Relaxed structures from a DFT study of interstitial Na in MoS2 (R3m)

They can include metastable forms and reference structures, such as a clean host or a free molecule. Learned potentials proposed many of the starting structures, and made any amorphous part.

A periodic cell (Mo16NaS32, charge +1), relaxed in r2SCAN+rVV10:
49
Lattice="6.3508 -3.6667 -6.1949 0 7.3333 -6.1949 6.3508 3.6667 6.1949" pbc="T T T"
Na 7.943 4.583 -9.326
S 4.773 0.939 -7.764
S 3.199 3.661 -7.764
S 7.94 0.946 -7.746
S 6.315 3.645 -7.652
S 9.566 3.645 -7.651
S 4.788 6.401 -7.747
S 11.092 6.4 -7.747
S 7.94 6.457 -7.655
Mo 6.349 1.812 -6.159
Mo 9.532 1.811 -6.159
Mo 4.743 4.589 -6.159
Mo 11.137 4.589 -6.159
Mo 6.336 7.346 -6.161
Mo 9.544 7.346 -6.162
Mo 7.94 4.583 -6.119
S 6.296 -1.802 -4.739
S 1.589 6.352 -4.737
S 4.738 0.898 -4.643
S 7.94 0.876 -4.625
S 3.149 3.652 -4.64
S 6.331 3.654 -4.591
S 9.55 3.654 -4.591
S 4.73 6.436 -4.627
S 7.941 6.44 -4.593
S 11.151 6.436 -4.627
S 3.19 1.841 -1.606
S 6.369 1.814 -1.573
S 9.512 1.814 -1.573
S 4.758 4.606 -1.57
S 7.941 4.583 -1.569
S 6.331 7.328 -1.569
Mo 3.184 -0.005 -0.052
Mo 1.589 2.759 -0.052
Mo 4.796 2.765 -0.05
Mo 7.941 2.747 -0.016
Mo 11.086 2.765 -0.049
Mo 6.352 5.5 -0.013
Mo 9.529 5.5 -0.012
Mo 7.94 8.216 -0.046
S 3.234 1.866 1.455
S 7.941 4.581 1.54
S 6.352 1.862 1.551
S 9.528 1.862 1.552
S 4.792 4.564 1.552
S 6.381 7.318 1.554
S 7.94 2.733 4.591
S 6.339 5.508 4.59
Mo 6.345 3.661 6.142

A periodic cell (Mo16NaS32, charge -1), relaxed in r2SCAN+rVV10:
49
Lattice="6.3508 -3.6667 -6.1949 0 7.3333 -6.1949 6.3508 3.6667 6.1949" pbc="T T T"
Na 7.926 4.593 -9.292
S 4.772 0.93 -7.758
S 4.783 6.382 -7.758
S 7.944 0.947 -7.707
S 3.205 3.658 -7.744
S 1.59 6.41 -7.741
S 6.312 3.65 -7.616
S 9.575 3.638 -7.637
S 7.94 6.461 -7.599
Mo 3.2 1.833 -6.175
Mo 3.234 7.316 -6.206
Mo 12.646 7.322 -6.21
Mo 6.332 1.804 -6.129
Mo 4.726 4.596 -6.123
Mo 7.962 4.567 -6.084
Mo 11.124 4.594 -6.122
Mo 6.282 7.338 -6.133
Mo 9.597 7.332 -6.131
S 6.292 -1.797 -4.699
S 1.589 6.366 -4.712
S 4.739 0.896 -4.587
S 7.944 0.877 -4.603
S 3.154 3.649 -4.592
S 6.328 3.657 -4.56
S 7.94 6.448 -4.58
S 9.561 3.648 -4.543
S 4.727 6.427 -4.547
S 11.151 6.426 -4.549
S 3.198 1.838 -1.574
S 4.759 4.595 -1.561
S 4.74 10.048 -1.561
S 6.361 1.812 -1.548
S 9.519 1.811 -1.549
S 7.943 4.584 -1.529
S 6.327 7.333 -1.531
Mo 7.938 2.74 0.012
Mo 1.587 2.754 -0.022
Mo 4.804 2.764 -0.01
Mo 11.088 2.764 -0.013
Mo 6.338 5.494 0.02
Mo 7.957 8.207 -0.008
Mo 3.207 5.477 0.066
S 3.237 1.868 1.501
S 6.353 1.86 1.591
S 9.532 1.861 1.59
S 4.795 4.563 1.61
S 7.945 4.577 1.562
S 6.378 7.322 1.589
S 6.334 5.504 4.619

A periodic cell (Mo16NaS32, atomic moments summing to 0.8 μB), relaxed in r2SCAN+rVV10:
49
Lattice="6.3508 -3.6667 -6.1949 0 7.3333 -6.1949 6.3508 3.6667 6.1949" pbc="T T T"
Na 7.942 4.588 -9.326
S 3.201 3.659 -7.77
S 4.786 6.395 -7.769
S 7.941 0.946 -7.743
S 6.312 3.647 -7.654
S 7.938 6.46 -7.645
Mo 3.187 1.834 -6.207
Mo 6.342 1.809 -6.161
Mo 4.736 4.594 -6.159
Mo 11.131 4.593 -6.158
Mo 6.31 7.346 -6.165
Mo 9.568 7.339 -6.164
Mo 7.949 4.577 -6.119
S 6.295 -1.8 -4.732
S 1.588 6.36 -4.742
S 4.74 0.899 -4.631
S 7.942 0.878 -4.631
S 3.153 3.652 -4.634
S 6.328 3.656 -4.592
S 9.554 3.653 -4.586
S 4.729 6.435 -4.607
S 7.938 6.446 -4.603
S 11.151 6.434 -4.607
S 3.193 1.841 -1.607
S 6.364 1.815 -1.58
S 9.515 1.815 -1.577
S 4.758 4.602 -1.583
S 7.941 4.584 -1.564
S 11.123 4.602 -1.582
S 6.328 7.329 -1.568
S 4.741 10.061 -1.573
S 3.218 7.31 -1.464
Mo 3.207 -0.011 -0.05
Mo 1.585 2.757 -0.054
Mo 7.937 2.744 -0.018
Mo 4.802 2.765 -0.046
Mo 11.09 2.764 -0.047
Mo 3.192 5.479 0.034
Mo 6.346 5.497 -0.012
Mo 7.947 8.212 -0.044
S 3.235 1.868 1.459
S 7.942 4.58 1.535
S 6.351 1.862 1.556
S 9.53 1.862 1.554
S 4.792 4.566 1.565
S 6.377 7.321 1.556
S 7.939 2.738 4.601
S 6.335 5.507 4.585
Mo 6.321 3.662 6.144

A periodic cell (Mo32NaS64, charge -1), relaxed in r2SCAN+rVV10:
97
Lattice="-12.7017 0 0 -6.3508 -11 0 -6.3508 -3.6667 12.3898" pbc="T T T"
Mo -19.054 -11.007 0.054
Mo -15.88 -11.001 0.054
Mo -12.716 -10.984 0.093
Mo -9.507 -10.988 0.094
Mo -14.287 -8.25 0.058
Mo -11.116 -8.256 0.061
Mo -17.461 -8.246 0.054
Mo -7.938 -8.249 0.06
Mo -15.881 -5.532 0.091
Mo -12.704 -5.502 0.06
Mo -9.526 -5.497 0.06
Mo -6.354 -5.525 0.093
Mo -14.267 -2.727 0.093
Mo -11.111 -2.748 0.058
Mo -7.959 -2.745 0.093
Mo -4.764 -2.75 0.115
S -15.879 -9.172 1.61
S -12.706 -9.153 1.633
S -9.521 -9.153 1.629
S -6.344 -9.173 1.608
S -14.277 -6.432 1.627
S -11.114 -6.42 1.611
S -7.953 -6.431 1.629
S -4.765 -6.445 1.645
S -12.686 -3.674 1.627
S -9.543 -3.674 1.632
S -3.16 -3.679 1.647
S -11.112 -0.916 1.611
S -7.958 -0.908 1.638
S -1.568 -0.905 1.648
S -6.363 -3.679 1.652
S -4.762 -0.906 1.653
S -19.044 -10.994 4.618
S -15.885 -10.994 4.619
S -12.719 -11.009 4.587
S -9.508 -11.01 4.586
S -17.468 -8.257 4.613
S -14.309 -8.258 4.588
S -11.115 -8.264 4.57
S -7.924 -8.257 4.594
S -15.891 -5.507 4.591
S -12.712 -5.493 4.578
S -9.514 -5.49 4.572
S -6.333 -5.507 4.586
S -14.292 -2.728 4.585
S -11.116 -2.728 4.587
S -7.939 -2.729 4.584
S -4.763 -2.748 4.599
Mo -11.113 -10.112 6.123
Mo -12.722 -7.348 6.121
Mo -9.522 -7.338 6.12
Mo -14.317 -4.555 6.126
Mo -11.11 -4.555 6.122
Mo -7.909 -4.558 6.123
Mo -17.466 -10.073 6.181
Mo -14.289 -10.072 6.161
Mo -7.942 -10.082 6.161
Mo -15.884 -7.336 6.161
Mo -6.352 -7.328 6.161
Mo -4.765 -4.58 6.153
Mo -12.707 -1.834 6.161
Mo -9.533 -1.836 6.16
Mo -6.356 -1.831 6.151
Mo -3.175 -1.828 6.154
S -11.116 -8.313 7.641
S -12.755 -5.47 7.637
S -9.47 -5.466 7.639
S -19.061 -11.003 7.729
S -15.871 -11.003 7.727
S -12.699 -11.006 7.709
S -9.532 -11.006 7.713
S -17.47 -8.239 7.734
S -14.288 -8.244 7.716
S -7.949 -8.243 7.709
S -15.879 -5.49 7.708
S -6.349 -5.489 7.712
S -11.118 -2.756 7.719
S -14.302 -2.748 7.715
S -7.932 -2.749 7.711
S -4.766 -2.748 7.715
Na -11.11 -6.416 9.274
S -22.224 -12.836 10.883
S -19.055 -12.842 10.893
S -15.87 -12.842 10.898
S -12.699 -12.837 10.886
S -20.644 -10.088 10.896
S -17.463 -10.088 10.891
S -14.284 -10.087 10.898
S -11.116 -10.082 10.899
S -19.054 -7.329 10.898
S -15.873 -7.331 10.893
S -17.462 -4.588 10.88
S -14.28 -4.589 10.908
S -7.944 -4.585 10.899
S -12.741 -7.363 10.97
S -9.479 -7.361 10.975
S -11.111 -4.538 10.969

A periodic cell (Mo32NaS64, atomic moments summing to 0.8 μB), relaxed in r2SCAN+rVV10:
97
Lattice="-12.7017 0 0 -6.3508 -11 0 -6.3508 -3.6667 12.3898" pbc="T T T"
Mo -19.053 -11.001 0.077
Mo -15.878 -10.999 0.077
Mo -12.719 -10.987 0.118
Mo -9.507 -10.987 0.119
Mo -17.463 -8.247 0.077
Mo -14.288 -8.248 0.081
Mo -11.114 -8.249 0.083
Mo -7.938 -8.247 0.083
Mo -15.878 -5.525 0.117
Mo -12.702 -5.499 0.082
Mo -9.527 -5.498 0.082
Mo -6.353 -5.522 0.117
Mo -14.268 -2.732 0.119
Mo -11.112 -2.746 0.081
Mo -7.957 -2.739 0.118
Mo -4.763 -2.747 0.138
S -15.879 -9.169 1.63
S -6.346 -9.168 1.63
S -12.705 -9.148 1.65
S -9.522 -9.148 1.649
S -14.275 -6.429 1.647
S -11.115 -6.416 1.632
S -7.953 -6.428 1.649
S -12.683 -3.672 1.647
S -9.543 -3.672 1.649
S -11.113 -0.914 1.631
S -4.764 -6.443 1.664
S -6.363 -3.674 1.673
S -3.162 -3.675 1.672
S -7.961 -0.904 1.664
S -4.764 -0.903 1.674
S -1.565 -0.902 1.668
S -19.042 -10.993 4.596
S -15.888 -10.992 4.596
S -12.718 -11.008 4.566
S -9.509 -11.008 4.568
S -17.465 -8.259 4.594
S -14.306 -8.258 4.569
S -11.114 -8.26 4.553
S -7.92 -8.257 4.57
S -15.893 -5.506 4.568
S -12.712 -5.49 4.554
S -9.515 -5.489 4.551
S -6.333 -5.505 4.566
S -14.29 -2.728 4.569
S -11.113 -2.727 4.571
S -7.937 -2.727 4.567
S -4.761 -2.747 4.579
Mo -14.293 -10.079 6.137
Mo -11.115 -10.108 6.101
Mo -7.938 -10.081 6.137
Mo -15.879 -7.333 6.137
Mo -12.717 -7.339 6.097
Mo -9.514 -7.337 6.096
Mo -6.348 -7.33 6.137
Mo -14.316 -4.562 6.102
Mo -11.114 -4.563 6.098
Mo -7.913 -4.562 6.1
Mo -4.765 -4.58 6.13
Mo -12.701 -1.829 6.139
Mo -9.528 -1.828 6.139
Mo -6.352 -1.829 6.129
Mo -3.174 -1.828 6.131
Mo -17.466 -10.078 6.159
S -11.115 -8.305 7.619
S -12.753 -5.469 7.619
S -9.474 -5.466 7.618
S -19.062 -11.002 7.71
S -15.869 -11.002 7.709
S -12.697 -11.003 7.686
S -9.532 -11.002 7.687
S -17.466 -8.237 7.71
S -14.285 -8.245 7.687
S -7.943 -8.243 7.683
S -15.879 -5.49 7.685
S -6.349 -5.489 7.686
S -11.113 -2.754 7.691
S -14.299 -2.749 7.687
S -7.93 -2.749 7.685
S -4.764 -2.747 7.693
Na -11.109 -6.413 9.277
S -22.224 -12.833 10.906
S -19.054 -12.84 10.921
S -15.871 -12.84 10.923
S -12.701 -12.833 10.907
S -20.646 -10.083 10.922
S -17.464 -10.084 10.911
S -14.282 -10.083 10.923
S -11.114 -10.079 10.929
S -19.056 -7.325 10.922
S -15.87 -7.326 10.921
S -17.463 -4.583 10.904
S -14.283 -4.585 10.933
S -7.943 -4.583 10.93
S -12.739 -7.357 10.995
S -9.483 -7.356 10.998
S -11.112 -4.536 10.993

A periodic cell (Mo32NaS64, charge +1), relaxed in r2SCAN+rVV10:
97
Lattice="-12.7017 0 0 -6.3508 -11 0 -6.3508 -3.6667 12.3898" pbc="T T T"
Mo -19.05 -10.997 0.054
Mo -15.881 -10.998 0.054
Mo -12.719 -10.987 0.096
Mo -9.51 -10.987 0.096
Mo -17.466 -8.253 0.054
Mo -14.29 -8.249 0.059
Mo -11.115 -8.249 0.061
Mo -7.939 -8.249 0.06
Mo -15.876 -5.519 0.095
Mo -12.702 -5.499 0.061
Mo -9.527 -5.499 0.061
Mo -6.354 -5.519 0.095
Mo -14.271 -2.741 0.096
Mo -11.114 -2.749 0.059
Mo -7.958 -2.741 0.095
Mo -4.764 -2.749 0.118
S -15.882 -9.169 1.607
S -6.348 -9.168 1.607
S -12.707 -9.148 1.625
S -9.523 -9.148 1.626
S -14.277 -6.429 1.625
S -11.115 -6.416 1.61
S -7.953 -6.429 1.626
S -4.764 -6.443 1.637
S -12.685 -3.672 1.625
S -9.544 -3.672 1.626
S -11.114 -0.912 1.607
S -7.962 -0.903 1.637
S -1.565 -0.903 1.637
S -6.364 -3.674 1.651
S -3.163 -3.674 1.651
S -4.764 -0.901 1.651
S -19.043 -10.994 4.607
S -15.887 -10.993 4.607
S -12.718 -11.009 4.577
S -9.51 -11.009 4.578
S -17.465 -8.26 4.607
S -14.307 -8.259 4.583
S -11.114 -8.263 4.56
S -7.921 -8.259 4.583
S -15.894 -5.509 4.577
S -12.713 -5.492 4.56
S -9.514 -5.492 4.559
S -6.333 -5.509 4.577
S -14.29 -2.73 4.578
S -11.114 -2.729 4.583
S -7.938 -2.729 4.576
S -4.763 -2.749 4.588
Mo -14.291 -10.084 6.148
Mo -11.115 -10.113 6.108
Mo -7.938 -10.084 6.148
Mo -15.88 -7.332 6.148
Mo -12.713 -7.339 6.106
Mo -9.516 -7.338 6.106
Mo -6.349 -7.332 6.148
Mo -14.316 -4.567 6.109
Mo -11.114 -4.57 6.106
Mo -7.912 -4.567 6.107
Mo -4.763 -4.583 6.138
Mo -12.703 -1.831 6.148
Mo -9.526 -1.831 6.148
Mo -6.352 -1.832 6.137
Mo -3.175 -1.832 6.138
Mo -17.465 -10.082 6.169
S -11.114 -8.31 7.622
S -12.754 -5.469 7.622
S -9.472 -5.468 7.621
S -19.061 -11.004 7.716
S -15.869 -11.004 7.716
S -12.695 -11.006 7.692
S -9.534 -11.006 7.692
S -17.465 -8.24 7.716
S -14.282 -8.245 7.694
S -7.946 -8.245 7.694
S -15.88 -5.49 7.692
S -6.348 -5.489 7.691
S -14.299 -2.752 7.692
S -11.114 -2.758 7.694
S -7.929 -2.751 7.691
S -4.763 -2.749 7.696
Na -11.11 -6.414 9.269
S -22.227 -12.832 10.886
S -19.055 -12.839 10.903
S -15.874 -12.839 10.903
S -12.703 -12.832 10.886
S -20.647 -10.082 10.903
S -17.465 -10.083 10.893
S -14.283 -10.082 10.903
S -11.114 -10.077 10.912
S -19.056 -7.327 10.903
S -15.874 -7.327 10.903
S -17.465 -4.585 10.886
S -14.284 -4.586 10.912
S -7.944 -4.586 10.912
S -12.741 -7.356 10.977
S -9.486 -7.356 10.977
S -11.114 -4.536 10.978

A periodic cell (Mo16NaS32, charge +1), relaxed in HSE06:
49
Lattice="6.3508 -3.6667 -6.1949 0 7.3333 -6.1949 6.3508 3.6667 6.1949" pbc="T T T"
Na 7.943 4.583 -9.326
S 4.772 0.94 -7.745
S 7.94 0.946 -7.727
S 3.198 3.661 -7.745
S 4.787 6.402 -7.728
S 11.091 6.401 -7.728
S 6.314 3.646 -7.633
S 9.565 3.646 -7.632
S 7.939 6.458 -7.636
Mo 6.349 1.811 -6.159
Mo 9.532 1.811 -6.159
Mo 4.744 4.588 -6.159
Mo 11.138 4.588 -6.159
Mo 6.337 7.345 -6.161
Mo 9.544 7.345 -6.162
Mo 7.94 4.582 -6.119
S 6.296 -1.802 -4.758
S 1.589 6.352 -4.756
S 4.738 0.898 -4.662
S 3.149 3.652 -4.659
S 7.94 0.876 -4.645
S 6.331 3.654 -4.61
S 9.55 3.654 -4.61
S 4.73 6.436 -4.646
S 7.941 6.44 -4.612
S 11.151 6.436 -4.646
S 3.19 1.842 -1.586
S 6.369 1.814 -1.554
S 9.512 1.815 -1.553
S 4.757 4.607 -1.551
S 7.94 4.584 -1.55
S 6.331 7.328 -1.55
Mo 3.184 -0.006 -0.052
Mo 1.59 2.759 -0.052
Mo 4.796 2.765 -0.05
Mo 7.941 2.747 -0.016
Mo 11.086 2.764 -0.049
Mo 6.353 5.499 -0.013
Mo 9.529 5.499 -0.012
Mo 7.941 8.215 -0.046
S 3.234 1.866 1.436
S 6.353 1.862 1.532
S 9.529 1.862 1.533
S 4.792 4.564 1.533
S 7.941 4.581 1.521
S 6.381 7.318 1.535
S 7.939 2.734 4.61
S 6.339 5.508 4.609
Mo 6.346 3.66 6.142

A periodic cell (Mo16NaS32, net moment 1 μB), relaxed in HSE06:
49
Lattice="6.3508 -3.6667 -6.1949 0 7.3333 -6.1949 6.3508 3.6667 6.1949" pbc="T T T"
Na 7.942 4.584 -9.325
S 4.77 0.939 -7.745
S 7.94 0.942 -7.723
S 3.198 3.66 -7.742
S 4.785 6.404 -7.728
S 11.093 6.402 -7.728
S 6.314 3.647 -7.63
S 9.567 3.645 -7.63
S 7.939 6.453 -7.628
Mo 6.345 1.804 -6.163
Mo 4.735 4.599 -6.162
Mo 11.143 4.598 -6.161
Mo 9.556 7.35 -6.163
Mo 7.943 4.574 -6.118
S 6.297 -1.804 -4.759
S 1.589 6.356 -4.759
S 4.74 0.899 -4.663
S 7.94 0.874 -4.653
S 3.153 3.651 -4.661
S 6.324 3.65 -4.62
S 9.558 3.649 -4.619
S 4.73 6.437 -4.648
S 7.939 6.443 -4.625
S 11.149 6.436 -4.647
S 3.196 1.843 -1.578
S 6.365 1.818 -1.551
S 12.684 1.841 -1.578
S 4.761 4.606 -1.55
S 7.939 10.064 -1.575
S 9.515 1.817 -1.55
S 7.94 4.582 -1.542
S 6.33 7.327 -1.547
Mo 3.191 -0.005 -0.051
Mo 1.589 2.754 -0.053
Mo 6.324 0.021 0.031
Mo 7.94 2.742 -0.014
Mo 4.803 2.776 -0.046
Mo 11.082 2.774 -0.046
Mo 3.188 5.47 0.033
Mo 6.349 5.5 -0.012
Mo 9.532 5.501 -0.012
Mo 7.941 8.204 -0.042
S 3.234 1.863 1.435
S 6.35 1.862 1.53
S 9.531 1.861 1.529
S 4.793 4.566 1.533
S 7.941 4.579 1.514
S 6.377 7.317 1.534
Mo 6.338 3.661 6.144

A periodic cell (Mo16NaS32, charge -1), relaxed in HSE06:
49
Lattice="6.3508 -3.6667 -6.1949 0 7.3333 -6.1949 6.3508 3.6667 6.1949" pbc="T T T"
Na 7.938 4.587 -9.289
S 4.774 0.94 -7.707
S 7.947 0.938 -7.693
S 3.197 3.65 -7.72
S 1.585 6.396 -7.721
S 4.778 6.395 -7.709
S 11.093 6.39 -7.707
S 9.573 3.635 -7.615
S 6.314 3.655 -7.588
S 7.931 6.452 -7.584
Mo 7.922 -0.908 -6.213
Mo 3.174 1.84 -6.174
Mo 3.212 7.311 -6.205
Mo 6.368 1.803 -6.131
Mo 9.531 1.817 -6.13
Mo 4.704 4.606 -6.13
Mo 7.982 4.555 -6.088
Mo 11.114 4.6 -6.126
Mo 9.579 7.328 -6.13
Mo 6.288 7.36 -6.134
S 6.3 -1.806 -4.718
S 1.582 6.358 -4.728
S 4.746 0.901 -4.636
S 7.947 0.873 -4.619
S 3.156 3.641 -4.615
S 9.562 3.64 -4.573
S 6.326 3.658 -4.599
S 4.731 6.429 -4.597
S 7.932 6.438 -4.605
S 11.148 6.425 -4.599
S 3.196 1.841 -1.534
S 6.366 1.818 -1.525
S 9.515 1.816 -1.51
S 12.686 1.836 -1.549
S 4.763 4.605 -1.513
S 7.945 4.579 -1.513
S 6.332 7.33 -1.5
Mo 12.659 0 -0.015
Mo 7.924 2.748 0.016
Mo 4.822 2.77 -0.009
Mo 11.104 2.767 -0.012
Mo 6.369 5.491 0.021
Mo 7.968 8.191 -0.003
S 3.232 1.863 1.467
S 7.947 4.574 1.549
S 6.356 1.861 1.568
S 9.531 1.857 1.555
S 4.794 4.569 1.564
S 6.375 7.318 1.559

A periodic cell (Mo16NaS32, charge +1), relaxed in DD-RSH-CAM:
49
Lattice="6.3508 -3.6667 -6.1949 0 7.3333 -6.1949 6.3508 3.6667 6.1949" pbc="T T T"
Na 7.943 4.583 -9.326
S 4.772 0.94 -7.745
S 7.94 0.946 -7.726
S 3.198 3.661 -7.745
S 4.787 6.402 -7.727
S 11.091 6.401 -7.728
S 6.314 3.646 -7.633
S 9.565 3.646 -7.632
S 7.939 6.458 -7.635
Mo 6.349 1.811 -6.159
Mo 9.532 1.811 -6.159
Mo 4.744 4.588 -6.159
Mo 11.138 4.588 -6.159
Mo 6.337 7.345 -6.161
Mo 9.544 7.345 -6.162
Mo 7.94 4.582 -6.119
S 6.297 -1.802 -4.759
S 1.589 6.352 -4.756
S 4.738 0.898 -4.662
S 3.149 3.652 -4.66
S 7.94 0.876 -4.645
S 6.331 3.654 -4.611
S 9.55 3.654 -4.611
S 4.73 6.436 -4.646
S 7.941 6.44 -4.612
S 11.151 6.436 -4.647
S 3.19 1.842 -1.586
S 6.369 1.814 -1.554
S 9.512 1.815 -1.553
S 4.757 4.607 -1.551
S 7.94 4.584 -1.549
S 6.331 7.328 -1.55
Mo 3.184 -0.006 -0.052
Mo 1.59 2.759 -0.052
Mo 4.796 2.765 -0.05
Mo 7.941 2.747 -0.016
Mo 11.086 2.764 -0.049
Mo 6.353 5.499 -0.013
Mo 9.529 5.499 -0.012
Mo 7.941 8.215 -0.046
S 3.234 1.866 1.435
S 6.353 1.862 1.532
S 9.529 1.862 1.532
S 4.792 4.564 1.532
S 7.941 4.581 1.521
S 6.381 7.318 1.535
S 7.939 2.734 4.61
S 6.339 5.508 4.609
Mo 6.346 3.66 6.142

A periodic cell (Mo16NaS32, net moment 1 μB), relaxed in DD-RSH-CAM:
49
Lattice="6.3508 -3.6667 -6.1949 0 7.3333 -6.1949 6.3508 3.6667 6.1949" pbc="T T T"
Na 7.942 4.584 -9.325
S 4.77 0.938 -7.745
S 7.94 0.942 -7.723
S 3.198 3.66 -7.742
S 4.785 6.404 -7.728
S 11.093 6.402 -7.727
S 6.314 3.647 -7.629
S 9.567 3.645 -7.629
S 7.939 6.454 -7.627
Mo 6.345 1.803 -6.163
Mo 4.735 4.599 -6.162
Mo 11.143 4.598 -6.161
Mo 9.556 7.35 -6.163
Mo 7.943 4.574 -6.117
S 6.297 -1.805 -4.76
S 1.589 6.357 -4.759
S 4.739 0.899 -4.663
S 7.941 0.875 -4.654
S 3.153 3.65 -4.662
S 6.323 3.65 -4.62
S 9.558 3.648 -4.619
S 4.73 6.437 -4.648
S 7.939 6.443 -4.625
S 11.149 6.436 -4.647
S 3.196 1.842 -1.578
S 6.365 1.819 -1.55
S 12.684 1.841 -1.579
S 4.761 4.605 -1.55
S 7.939 10.064 -1.575
S 9.515 1.817 -1.549
S 7.94 4.582 -1.542
S 6.33 7.327 -1.546
Mo 3.191 -0.005 -0.051
Mo 1.589 2.754 -0.053
Mo 6.323 0.021 0.031
Mo 7.94 2.743 -0.015
Mo 4.803 2.775 -0.046
Mo 11.082 2.774 -0.046
Mo 3.188 5.47 0.033
Mo 6.35 5.5 -0.012
Mo 9.532 5.5 -0.012
Mo 7.941 8.204 -0.041
S 3.233 1.863 1.434
S 6.35 1.863 1.529
S 9.531 1.861 1.529
S 4.793 4.566 1.532
S 7.941 4.579 1.514
S 6.377 7.317 1.534
Mo 6.338 3.661 6.144

A periodic cell (Mo16NaS32, charge -1), relaxed in DD-RSH-CAM:
49
Lattice="6.3508 -3.6667 -6.1949 0 7.3333 -6.1949 6.3508 3.6667 6.1949" pbc="T T T"
Na 7.938 4.588 -9.287
S 4.772 0.938 -7.708
S 7.946 0.939 -7.693
S 3.198 3.65 -7.721
S 1.585 6.399 -7.72
S 4.778 6.393 -7.715
S 11.093 6.388 -7.713
S 9.573 3.635 -7.616
S 6.313 3.655 -7.589
S 7.932 6.454 -7.583
Mo 7.921 -0.907 -6.214
Mo 3.174 1.84 -6.174
Mo 3.219 7.309 -6.205
Mo 6.367 1.802 -6.132
Mo 9.531 1.818 -6.13
Mo 4.706 4.605 -6.13
Mo 7.982 4.556 -6.088
Mo 11.113 4.6 -6.126
Mo 9.585 7.326 -6.131
Mo 6.285 7.357 -6.134
S 6.302 -1.806 -4.717
S 1.582 6.362 -4.729
S 4.746 0.901 -4.634
S 7.947 0.874 -4.619
S 3.157 3.642 -4.614
S 9.561 3.641 -4.571
S 6.327 3.658 -4.598
S 4.732 6.427 -4.592
S 7.933 6.44 -4.605
S 11.149 6.424 -4.594
S 12.686 1.836 -1.55
S 3.195 1.841 -1.535
S 6.365 1.817 -1.526
S 9.515 1.817 -1.511
S 4.762 4.604 -1.514
S 7.945 4.58 -1.513
S 6.332 7.331 -1.499
Mo 12.654 -0.001 -0.015
Mo 7.924 2.748 0.015
Mo 4.822 2.767 -0.008
Mo 11.105 2.764 -0.011
Mo 6.368 5.491 0.021
Mo 7.97 8.194 -0.002
S 3.23 1.863 1.468
S 7.947 4.575 1.549
S 6.356 1.86 1.568
S 9.53 1.857 1.555
S 4.793 4.569 1.565
S 6.375 7.319 1.559
